Crystal record: CsRbAs2F8 (C2)

CsRbAs2F8 was built from CsAsF4 (C2) by replacing 50% of the Cs by Rb in an ordered pattern.

Our DFT code relaxed the cell in PBEsol, with our DFT code's soft PAW datasets, plane waves to 420 eV, Gaussian smearing of 0.02 eV. That geometry also served for the hybrid HSE06 (VASP). A copy was also relaxed with the machine-learned potential SevenNet-l3i5+D3(BJ).

Computing times, on virtual CPUs of a shared AMD EPYC server
Method | k-points | One run
PBEsol (our DFT code) | 5×5×3 | 52 s on 1 CPU
MS0 (VASP) | 5×5×3 | not given
r2SCAN (our DFT code) | 5×5×3 | 42 s on 1 CPU
HSE06 (VASP) | 3×3×2 | not given
DD-RSH-CAM (our DFT code) | 3×3×2 | 78 s on 1 CPU
HSE06+BSE (VASP) | 4×4×3 | not given
SevenNet-l3i5+D3(BJ) | n/a | under 1 s on 1 CPU
One run is the wall time to compute the 12-atom cell from scratch, at fixed geometry with those k-points, plus any analysis of its bands, orbitals and charges, which differs between methods. One run of DD-RSH-CAM (our DFT code) leaves out the run for its permittivity. The time of a method with +BSE in its name includes its semilocal bands and screening, but not the run whose gap it borrows.

data_CsRbAs2F8
_symmetry_space_group_name_H-M 'C2'
_symmetry_Int_Tables_number 5
_cell_length_a 12.562
_cell_length_b 4.787
_cell_length_c 8.223
_cell_angle_alpha 90
_cell_angle_beta 103.05
_cell_angle_gamma 90
loop_
_atom_site_label
_atom_site_fract_x
_atom_site_fract_y
_atom_site_fract_z
F1 0.0867 0.4964 0.1858
F2 0.0978 0.0256 0.7154
F3 0.2564 0.2103 0.597
F4 0.238 0.7499 0.0882
As1 0.2448 0.4762 0.2362
Rb1 0 0.99 0
Cs1 0 0.5109 0.5

Rb has 8 F at 2.88 to 3.13 Å; As has 4 F at 1.77 to 1.94 Å.

Band gap (eV): PBEsol gives 4.70, HSE06 gives 6.19
Formation energy (eV/atom): PBEsol gives −2.423, SevenNet-l3i5+D3(BJ) gives −2.501
Volume per atom (Å³): PBEsol gives 20.07, SevenNet-l3i5+D3(BJ) gives 20.21
Mean static permittivity: PBEsol gives 6.7
Bulk modulus (GPa): PBEsol gives 15, SevenNet-l3i5+D3(BJ) gives 14
Harmonic-mean electron mass (m_e): PBEsol gives 1.599

In PBEsol the gap is indirect; the valence edge is mainly F p and As s. The hybrid DD-RSH-CAM in our DFT code disagrees on the band gap, giving 9.33 eV. LDA in the program VASP disagrees on the volume per atom, giving 17.75 Å³. Excitons were added by the Bethe-Salpeter equation (HSE06+BSE, in VASP), on PBEsol bands moved rigidly to the gap of HSE06. A supercell's folded zone can make an indirect gap and its exciton count as direct. In tests, such excitons' binding energies lay up to 35% above those of published calculations. The ions are held still. In a polar crystal their screening weakens the real binding, at times severalfold if it is well under 1 eV. The equation's k-mesh and limited bands can put its refractive index 5% off, or 10% near the absorption edge. HSE06's gap is often 1 to 3 eV too narrow in a wide-gap crystal, and about 1 eV in a thin film, which puts the excitons too low by as much, and an index up to 15% too high. In HSE06+BSE, the lowest direct exciton's binding energy is 2.22 eV, the lowest bright exciton's energy is 4.03 eV and the mean refractive index at 589 nm is 1.62. The binding energy counts from the smallest direct gap, and that exciton is bright.

At 0 K, PBEsol finds no imaginary vibration at the zone centre.